Relaxed structures: LaYAl2

In LaYAl2, a fraction x of the Al atoms was replaced by Ga. Every composition used one cell of 8 atoms with 4 of these sites, and the atoms and the lattice relaxed.

LaYAl2 (I4/mmm), relaxed in r2SCAN (VASP):
{"group": "I4/mmm", "cell": {"a": 5.236, "c": 7.415}, "sites": [["Al", "4d", 0, 0.5, 0.25], ["La", "2a", 0, 0, 0], ["Y", "2b", 0, 0, 0.5]]}

LaYAl2 (I4/mmm), relaxed in PBEsol (VASP):
{"group": "I4/mmm", "cell": {"a": 5.17, "c": 7.325}, "sites": [["Al", "4d", 0, 0.5, 0.25], ["La", "2a", 0, 0, 0], ["Y", "2b", 0, 0, 0.5]]}

La2Y2Al3Ga (P-4m2), relaxed in PBEsol (VASP):
{"group": "P-4m2", "cell": {"a": 5.157, "c": 7.313}, "sites": [["Al", "1a", 0, 0, 0], ["Al", "1c", 0.5, 0.5, 0.5], ["Al", "1d", 0, 0, 0.5], ["Ga", "1b", 0.5, 0.5, 0], ["La", "2g", 0, 0.5, 0.2487], ["Y", "2g", 0, 0.5, 0.7528]]}

LaYAlGa (I-4m2), relaxed in r2SCAN (VASP):
{"group": "I-4m2", "cell": {"a": 5.211, "c": 7.405}, "sites": [["Al", "2d", 0, 0.5, 0.75], ["Ga", "2c", 0, 0.5, 0.25], ["La", "2a", 0, 0, 0], ["Y", "2b", 0, 0, 0.5]]}

LaYAlGa (I-4m2), relaxed in PBEsol (VASP):
{"group": "I-4m2", "cell": {"a": 5.143, "c": 7.307}, "sites": [["Al", "2d", 0, 0.5, 0.75], ["Ga", "2c", 0, 0.5, 0.25], ["La", "2a", 0, 0, 0], ["Y", "2b", 0, 0, 0.5]]}

La2Y2AlGa3 (P-4m2), relaxed in PBEsol (VASP):
{"group": "P-4m2", "cell": {"a": 5.128, "c": 7.286}, "sites": [["Al", "1a", 0, 0, 0], ["Ga", "1b", 0.5, 0.5, 0], ["Ga", "1c", 0.5, 0.5, 0.5], ["Ga", "1d", 0, 0, 0.5], ["La", "2g", 0, 0.5, 0.2508], ["Y", "2g", 0, 0.5, 0.7466]]}

LaYGa2 (I4/mmm), relaxed in r2SCAN (VASP):
{"group": "I4/mmm", "cell": {"a": 5.192, "c": 7.348}, "sites": [["Ga", "4d", 0, 0.5, 0.25], ["La", "2a", 0, 0, 0], ["Y", "2b", 0, 0, 0.5]]}

LaYGa2 (I4/mmm), relaxed in PBEsol (VASP):
{"group": "I4/mmm", "cell": {"a": 5.117, "c": 7.257}, "sites": [["Ga", "4d", 0, 0.5, 0.25], ["La", "2a", 0, 0, 0], ["Y", "2b", 0, 0, 0.5]]}
